Relaxed structures: TiNbAl6

Biaxial strain was applied to TiNbAl6 in the (100) plane. Positive strain is tensile. Indices refer to the conventional cell of the ordered crystal (C2/m). On the tetragonal axes of the simpler crystal in which Ti and Nb aren't told apart, (100) is of the type {001}. The atoms and the rest of the lattice relaxed, so that the only stress is the imposed one.

TiNbAl6 (C2/m), -2% biaxial strain in the (100) plane, relaxed in LDA (VASP):
{"group": "C2/m", "cell": {"a": 9.362, "b": 3.71, "c": 7.427, "beta": 113.42}, "sites": [["Al", "4i", 0.001, 0.5, 0.2543], ["Al", "4i", 0.249, 0.5, 0.6241], ["Al", "4i", 0.2496, 0, 0.8742], ["Nb", "2a", 0, 0, 0], ["Ti", "2c", 0, 0, 0.5]]}

TiNbAl6 (C2/m), -1% biaxial strain in the (100) plane, relaxed in LDA (VASP):
{"group": "C2/m", "cell": {"a": 9.348, "b": 3.748, "c": 7.503, "beta": 113.72}, "sites": [["Al", "4i", 0.001, 0.5, 0.254], ["Al", "4i", 0.2489, 0.5, 0.6242], ["Al", "4i", 0.2495, 0, 0.8743], ["Nb", "2a", 0, 0, 0], ["Ti", "2c", 0, 0, 0.5]]}

TiNbAl6 (C2/m), +1% biaxial strain in the (100) plane, relaxed in LDA (VASP):
{"group": "C2/m", "cell": {"a": 9.319, "b": 3.824, "c": 7.655, "beta": 114.31}, "sites": [["Al", "4i", 0.0012, 0.5, 0.2532], ["Al", "4i", 0.2488, 0.5, 0.6246], ["Al", "4i", 0.2495, 0, 0.8746], ["Nb", "2a", 0, 0, 0], ["Ti", "2c", 0, 0, 0.5]]}

TiNbAl6 (C2/m), +2% biaxial strain in the (100) plane, relaxed in LDA (VASP):
{"group": "C2/m", "cell": {"a": 9.304, "b": 3.862, "c": 7.731, "beta": 114.61}, "sites": [["Al", "4i", 0.0014, 0.5, 0.2529], ["Al", "4i", 0.2487, 0.5, 0.6249], ["Al", "4i", 0.2494, 0, 0.8748], ["Nb", "2a", 0, 0, 0], ["Ti", "2c", 0, 0, 0.5]]}

TiNbAl6 (C2/m), +2% biaxial strain in the (100) plane, other dimensions held, relaxed in LDA (VASP):
{"group": "C2/m", "cell": {"a": 9.366, "b": 3.862, "c": 7.731, "beta": 114.44}, "sites": [["Al", "4i", 0.0014, 0.5, 0.2529], ["Al", "4i", 0.2488, 0.5, 0.6249], ["Al", "4i", 0.2495, 0, 0.8748], ["Nb", "2a", 0, 0, 0], ["Ti", "2c", 0, 0, 0.5]]}
